Relaxed structures: MgFeCo3O8

One point defect at a time was put into MgFeCo3O8: O vacancy (3-fold site); O vacancy (4-fold site); Xe interstitial. The perfect cell has 26 atoms. Its lattice was held, and the atoms relaxed.

MgFeCo3O8 (R-3m), spin-polarized, relaxed in PBEsol:
{"group": "R-3m", "cell": {"a": 5.546, "c": 14.513}, "sites": [["Co", "9d", 0, 0.5, 0.5], ["Fe", "3b", 0, 0, 0.5], ["Mg", "3a", 0, 0, 0], ["O", "6c", 0, 0, 0.2303], ["O", "18h", 0.0028, 0.5014, 0.7647]]}

MgFeCo3O8 (R-3m), spin-polarized, relaxed in r2SCAN (doubtful):
{"group": "R-3m", "cell": {"a": 5.634, "c": 14.648}, "sites": [["Co", "9d", 0, 0.5, 0.5], ["Fe", "3b", 0, 0, 0.5], ["Mg", "3a", 0, 0, 0], ["O", "6c", 0, 0, 0.2277], ["O", "18h", 0.0159, 0.508, 0.7635]]}

A neutral O vacancy (3-fold site) in MgFeCo3O8 (R-3m), 26-atom cell, spin-polarized, relaxed in PBEsol:
{"group": "R3m", "cell": {"a": 5.546, "c": 29.026}, "sites": [["Co", "9b", 0, 0.5, 0.7501], ["Co", "9b", 0.0039, 0.5019, 0.2513], ["Fe", "3a", 0, 0, 0.2488], ["Fe", "3a", 0, 0, 0.7498], ["Mg", "3a", 0, 0, 0.0002], ["Mg", "3a", 0, 0, 0.5], ["O", "3a", 0, 0, 0.1152], ["O", "3a", 0, 0, 0.3848], ["O", "3a", 0, 0, 0.6175], ["O", "9b", 0.0022, 0.5011, 0.1177], ["O", "9b", 0.0074, 0.5037, 0.6166], ["O", "9b", 0.1675, 0.335, 0.2149], ["O", "9b", 0.1682, 0.3365, 0.7156]]}

A neutral O vacancy (4-fold site) in MgFeCo3O8 (R-3m), 26-atom cell, spin-polarized, relaxed in PBEsol:
25
Lattice="4.8028 -2.7729 0.018 4.8028 2.7729 0.018 3.1657 0 9.6872" pbc="T T T"
O 4.103 -1.411 1.435
O 4.103 1.411 1.435
O 6.528 0 1.511
Co 5.738 -1.434 2.434
Co 5.738 1.434 2.434
Fe 3.328 0 2.504
Co 8.106 0 2.471
O 7.281 -1.398 3.435
O 9.737 0 3.367
O 7.281 1.398 3.435
O 4.966 0 3.453
Mg 6.393 0 4.882
O 5.497 -1.375 6.279
O 3.085 0 6.341
O 7.883 0 6.291
O 5.497 1.375 6.279
Co 7.083 -1.386 7.279
Co 4.683 0 7.269
Fe 9.479 0 7.288
Co 7.083 1.386 7.279
O 6.278 0 8.208
O 8.672 -1.407 8.289
O 11.077 0 8.274
O 8.672 1.407 8.289
Mg 12.539 0 9.672

A neutral O vacancy (4-fold site) in MgFeCo3O8 (R-3m), 26-atom cell, spin-polarized, relaxed in r2SCAN (doubtful):
25
Lattice="4.8789 -2.8168 0.0183 4.8789 2.8168 0.0183 3.216 0 9.7775" pbc="T T T"
O 4.187 -1.476 1.425
O 4.187 1.476 1.425
O 6.597 0 1.529
Co 5.78 -1.425 2.443
Co 5.78 1.425 2.443
Co 8.217 0 2.463
Fe 3.399 0 2.63
O 9.879 0 3.347
O 7.344 -1.345 3.481
O 7.344 1.345 3.481
O 5.043 0 3.584
Mg 6.533 0 4.921
O 5.637 -1.334 6.311
O 7.968 0 6.335
O 5.637 1.334 6.311
O 3.153 0 6.433
Co 7.21 -1.408 7.342
Co 4.774 0 7.331
Fe 9.641 0 7.349
Co 7.21 1.408 7.342
O 6.389 0 8.244
O 8.792 -1.491 8.388
O 11.318 0 8.362
O 8.792 1.491 8.388
Mg 12.728 0 9.738

A neutral Xe interstitial in MgFeCo3O8 (R-3m), 26-atom cell, spin-polarized, relaxed in PBEsol:
27
Lattice="4.8028 -2.7729 0.018 4.8028 2.7729 0.018 3.1657 0 9.6872" pbc="T T T"
Mg 4.833 2.719 0.122
O 4.034 -1.45 1.33
O 1.677 -0.097 1.281
O 6.455 -0.096 1.262
O 4.041 1.268 1.29
Co 5.668 -1.459 2.25
Co 5.664 1.267 2.233
Fe 3.249 -0.096 2.302
Co 8.022 -0.099 2.259
O 9.646 -0.089 3.081
O 7.234 -1.459 3.304
O 4.892 -0.107 3.275
O 7.234 1.245 3.283
Mg 6.501 -0.2 4.756
Xe 9.854 -0.463 5.105
O 5.573 -1.001 6.379
O 7.651 0.199 6.387
O 3.08 0.168 6.5
O 5.403 1.688 6.934
Co 7.065 -1.193 7.431
Co 4.686 0.118 7.484
Co 7.118 1.522 7.493
O 8.711 1.495 8.434
O 6.294 0.136 8.453
O 8.567 -1.417 8.586
O 11.304 0.164 8.596
Fe 9.567 0.009 9.038
